Computed properties of Mg2TiTl (P4/mmm)

Mg2TiTl was modelled from Mg2TiIn (P4/mmm) by replacing In by Tl.

Structure relaxed by r2SCAN in our DFT code. Relaxed separately: the hybrid HSE06 (our DFT code), PBEsol (our DFT code) and the hybrid HSEsol+SOC (our DFT code).

Computing times, on virtual CPUs of a shared AMD EPYC server
Method | k-points | One run
r2SCAN (our DFT code) | 9×9×9 | 24 s on 1 CPU
r2SCAN (VASP) | 9×9×9 | not given
PBEsol (our DFT code) | 9×9×9 | 21 s on 1 CPU
OFR2 (VASP) | 9×9×9 | not given
rSCAN (VASP) | 9×9×9 | not given
HSE06 (our DFT code) | 7×7×7 | 34 s on 2 CPUs
HSEsol+SOC (our DFT code) | 7×7×7 | 63 s on 8 CPUs
PBEsol+DMFT (w2dynamics) | 12×12×12 | not given
One run is the wall time to compute the 4-atom cell from scratch, at fixed geometry with those k-points, plus any analysis of its bands, orbitals and charges, which differs between methods. DMFT's k-points and times are for primitive cells, which can have fewer atoms, and one run covers its bands and all the iterations of its loop.

The Fermi velocity is from interpolated bands, which at times puts it 10 to 20% too low. HSE06 tends to make a metal's bands too wide and its moments too large, so a GGA is often nearer to measurement. HSEsol+SOC tends to make a metal's bands too wide and its moments too large, so a GGA is often nearer to measurement. HSEsol is HSE06's screened hybrid on PBEsol in place of PBE. The density of states is a broadened average over interpolated bands, and can be 20% or more from the value at the Fermi level itself.

Formation energy (eV/atom): r2SCAN gives −0.007, HSE06 gives 0.024, PBEsol gives −0.016
Volume per atom (Å³): r2SCAN gives 19.99, HSE06 gives 19.91, PBEsol gives 19.67, HSEsol+SOC gives 19.26
Bulk modulus (GPa): HSE06 gives 69, PBEsol gives 68, HSEsol+SOC gives 75
Density of states at E_F (states/eV per atom): r2SCAN gives 0.58, HSE06 gives 0.48, PBEsol gives 0.63, HSEsol+SOC gives 0.46
Shear modulus (GPa): HSE06 gives 46, PBEsol gives 44, HSEsol+SOC gives 49
Debye temperature from elasticity (K): HSE06 gives 329, PBEsol gives 322, HSEsol+SOC gives 339
Highest phonon at Γ (cm⁻¹): r2SCAN gives 291, HSE06 gives 290, PBEsol gives 288, HSEsol+SOC gives 301
Mean Fermi velocity (10⁵ m/s): r2SCAN gives 3.7, HSE06 gives 4.3, PBEsol gives 3.4, HSEsol+SOC gives 4.1

It has no band gap in r2SCAN, and the states at the Fermi level are mainly Ti d. It has none in HSE06 or HSEsol+SOC either. The machine-learned potential SevenNet-0 disagrees on the shear modulus, giving 15 GPa. Dynamical mean-field theory (PBEsol+DMFT in w2dynamics; U = 3.7 eV and J = 0.57 eV on Ti d) describes the paramagnet at 600 K. Such results depend on U and J. The paramagnet is a Fermi liquid. It has a mass enhancement of 1.7 and no large unscreened d moment.

At 0 K, r2SCAN finds no imaginary vibration at the zone centre, though the machine-learned potential SevenNet-0 finds it unstable, with imaginary vibration in a supercell of 32 atoms (down to 37i cm⁻¹).

Tetragonal, P4/mmm (No. 123), with a = 4.267 Å, c = 4.391 Å
Mg 2e (0, 1/2, 1/2)
Ti 1a (0, 0, 0)
Tl 1c (1/2, 1/2, 0)